Relaxed structures: NaLaTi2O6

In NaLaTi2O6, every Na atom was replaced by Li or K. Each began in the structure of NaLaTi2O6, and the atoms and the lattice relaxed within its symmetry.

NaLaTi2O6 (P4/mmm), unstable to distortion according to a learned potential, relaxed in PBEsol (VASP):
{"group": "P4/mmm", "cell": {"a": 3.851, "c": 7.793}, "sites": [["La", "1a", 0, 0, 0], ["Na", "1b", 0, 0, 0.5], ["O", "1c", 0.5, 0.5, 0], ["O", "1d", 0.5, 0.5, 0.5], ["O", "4i", 0, 0.5, 0.2321], ["Ti", "2h", 0.5, 0.5, 0.2589]]}
